Crystal record: Mg2Sn2STe3 (Pmmm)

This crystal was built from Pb2Sn2STe3 (Pmmm; itself made from PbSnTe2 by substitution) by replacing Pb by Ge, then replacing Ge by Mg.

PBEsol: plane-wave DFT (GPAW), gave the structure
PET-MAD-S 1.6: machine-learned potential, relaxed for itself

Computing times, on virtual CPUs of a shared server
Method | k-points | One run
PBEsol (GPAW) | 8×6×4 | 3.3 min on 4 CPUs
PET-MAD-S 1.6 | n/a | 1 s on 1 CPU
One run is the wall time to compute the 8-atom cell from scratch, at fixed geometry with those k-points, plus any analysis of its bands, orbitals and charges, which differs between methods.

A machine-learned potential finds that this structure, once disturbed, distorts and gains at least 19 meV per atom. The density of states is a broadened average over interpolated bands, and can be 20% or more from the value at the Fermi level itself. The formation energy's elemental references include the S8 molecule.

The crystal is orthorhombic (Pmmm). Its primitive cell in fractional coordinates:
a, b, c = 4.181, 6.068, 8.392 Å; α, β, γ = 90°, 90°, 90°
S 0 0.5 0.5
Sn 0.5 0.5 0.2725
Sn 0.5 0.5 0.7275
Te 0 0.5 0
Te 0.5 0 0.255
Te 0.5 0 0.745
Mg 0 0 0
Mg 0 0 0.5

At 0 K, PET-MAD-S 1.6 finds it unstable, with imaginary vibration at the zone centre (down to 159i cm⁻¹).

Property | Method and value
Formation energy (eV/atom) | PBEsol gives −0.576, PET-MAD-S 1.6 gives −0.655
Volume per atom (Å³) | PBEsol gives 26.62, PET-MAD-S 1.6 gives 27.46
Bulk modulus (GPa) | PET-MAD-S 1.6 gives 47
Density of states at E_F (states/eV per atom) | PBEsol gives 0.10

It has no band gap in PBEsol.